Relaxed structures: Ta2O5

Biaxial strain was applied to Ta2O5 in the (001) plane. Positive strain is tensile. The atoms and the rest of the lattice relaxed, so that the only stress is the imposed one.

Ta2O5 (Pmm2), -2% biaxial strain in the (001) plane, relaxed in PBE (VASP):
{"group": "Pmm2", "cell": {"a": 3.789, "b": 7.268, "c": 6.319}, "sites": [["O", "1a", 0, 0, 0.1126], ["O", "1b", 0, 0.5, 0.8593], ["O", "1c", 0.5, 0, 0.4224], ["O", "1d", 0.5, 0.5, 0.5682], ["O", "2g", 0, 0.1725, 0.7044], ["O", "2g", 0, 0.2962, 0.3314], ["O", "2h", 0.5, 0.2809, 0.0308], ["Ta", "1a", 0, 0, 0.4615], ["Ta", "1b", 0, 0.5, 0.5263], ["Ta", "2g", 0, 0.2521, 0.9953]]}
